Relaxed structures: TiReSe4

In TiReSe4, every Ti atom was replaced by V, Ta or W. Each began in the structure of TiReSe4, and the atoms and the lattice relaxed within its symmetry.

TaReSe4 (P-6m2), held on the lattice of TiReSe4, relaxed in PBE+D3(BJ) (VASP):
{"group": "P-6m2", "cell": {"a": 3.395, "c": 12.171}, "sites": [["Re", "1d", "1/3", "2/3", 0.5], ["Se", "2g", 0, 0, 0.3699], ["Se", "2h", "1/3", "2/3", 0.1385], ["Ta", "1a", 0, 0, 0]]}
